Cubic NiSb2 from first principles

The starting structure is a calculated one from the Alexandria database (agm002168516).

How was it computed?
The geometry is from r2SCAN (our DFT code, 500 eV cutoff) under symmetry constraints. Single-point runs followed with the hybrid HSE06 (our DFT code). Values from PBEsol (our DFT code) and the machine-learned potential SevenNet-0 follow a separate relaxation.

Computing times, on virtual CPUs of a shared AMD EPYC server
Method | k-points | One run
r2SCAN (our DFT code) | 6×6×6 | 58 s on 1 CPU
r2SCAN (VASP) | 6×6×6 | not given
PBEsol (our DFT code) | 6×6×6 | 43 s on 1 CPU
r2SCAN+rVV10 (our DFT code) | 6×6×6 | 50 s on 1 CPU
HSE06 (our DFT code) | 6×6×6 | 70 s on 12 CPUs
HSE12s (our DFT code) | 6×6×6 | 45 s on 12 CPUs
SevenNet-0 | n/a | under 1 s on 1 CPU
PBEsol+DMFT (w2dynamics) | 6×6×6 | not given
One run is the wall time to compute the 12-atom cell from scratch, at fixed geometry with those k-points, plus any analysis of its bands, orbitals and charges, which differs between methods. DMFT's k-points and times are for primitive cells, which can have fewer atoms, and one run covers its bands and all the iterations of its loop.

The properties listed below are for a state with no moment on Ni. HSE06 tends to make a metal's bands too wide and its moments too large, so a GGA is often nearer to measurement. The density of states is a broadened average over interpolated bands, and can be 20% or more from the value at the Fermi level itself.

Where are the atoms?
The crystal is cubic (Pa-3). Its primitive cell in fractional coordinates:
a, b, c = 6.273, 6.273, 6.273 Å; α, β, γ = 90°, 90°, 90°
Ni 0 0 0
Ni 0.5 0 0.5
Ni 0.5 0.5 0
Ni 0 0.5 0.5
Sb 0.3692 0.3692 0.3692
Sb 0.6308 0.6308 0.6308
Sb 0.1308 0.6308 0.8692
Sb 0.8692 0.3692 0.1308
Sb 0.8692 0.1308 0.6308
Sb 0.1308 0.8692 0.3692
Sb 0.6308 0.8692 0.1308
Sb 0.3692 0.1308 0.8692

What does the calculation predict?
Property | r2SCAN | HSE06 | PBEsol | SevenNet-0
Formation energy (eV/atom) | −0.149 | n/a | −0.208 | −0.223
Volume per atom (Å³) | 20.57 | n/a | 20.01 | 21.02
Bulk modulus (GPa) | n/a | n/a | 104 | 95
Density of states within 0.4 eV of E_F (states/eV per atom) | 0.33 | 0.26 | 0.38 | n/a
Highest phonon at Γ (cm⁻¹) | n/a | n/a | 231 | 169

It has no band gap in r2SCAN, and the states at the Fermi level are mainly Sb p and Ni d. It has none in HSE06 or HSE12s either. Dynamical mean-field theory (PBEsol+DMFT in w2dynamics; U = 8.5 eV and J = 0.93 eV on Ni d; a static U of 2 eV on Sb p) describes the paramagnet at 600 K. Such results depend on U and J, and some true Mott insulators stay metals. The paramagnet is a Fermi liquid. It has a mass enhancement of 1.1 and no large unscreened d moment.

What has been measured?
A sample of this composition has been made, with a cell that fits Pnnm (quoted by Mindat.org (n.d.)).

What is known of its stability?
At 0 K, PBEsol finds no imaginary vibration at the zone centre.